NbWMo3 (Cmcm)

This crystal was built from W2Mo3 (I4/mmm) by replacing 50% of the W by Nb in an ordered pattern.

We optimised the atoms and lattice with plane-wave r2SCAN, keeping the symmetry. For comparison we relaxed it with the hybrid HSE06, PBEsol and the machine-learned potential PET-OMat-S.

Computing times, on virtual CPUs of a shared Intel Xeon server
Method | k-points | One run
r2SCAN | 7×7×7 | 2.2 min on 1 CPU
PBEsol | 7×7×7 | 1.7 min on 1 CPU
r2SCAN+SOC | 7×7×7 | 80 s on 4 CPUs
HSE06 | 7×7×7 | 80 s on 8 CPUs
PET-OMat-S | n/a | under 1 s on 1 CPU
One run is the wall time to compute the 10-atom cell from scratch, at fixed geometry with those k-points, plus any analysis of its bands, orbitals and charges, which differs between methods.

HSE06 tends to make a metal's bands too wide and its moments too large, so a GGA is often nearer to measurement. The density of states is a broadened average over interpolated bands, and can be 20% or more from the value at the Fermi level itself.

The crystal is orthorhombic (Cmcm). Its primitive cell in POSCAR format:
NbWMo3
1.0
-3.18 3.18 0
-3.1821 -3.1821 0
1.5911 1.5911 7.9532
Mo Nb W
6 2 2
Direct
0 0.0001 0.0003
0.5 0.4999 0.9997
0 0.2018 0.4036
0.5 0.7017 0.4033
0.5 0.2982 0.5964
0 0.7983 0.5967
0 0.4002 0.8004
0.5 0.0998 0.1996
0.5 0.9006 0.8011
0 0.5994 0.1989

At 0 K, r2SCAN finds no imaginary vibration at the zone centre.

Property | r2SCAN | HSE06 | PBEsol | PET-OMat-S
Formation energy (eV/atom) | −0.088 | −0.101 | −0.085 | −0.077
Volume per atom (Å³) | 16.10 | 15.90 | 15.77 | 16.30
Bulk modulus (GPa) | n/a | 277 | 272 | 246
Density of states within 0.4 eV of E_F (states/eV per atom) | 0.45 | 0.35 | 0.49 | n/a
Shear modulus (GPa) | n/a | 136 | n/a | 107
Debye temperature from elasticity (K) | n/a | 448 | n/a | 400

It has no band gap in r2SCAN. It has none in HSE06 either.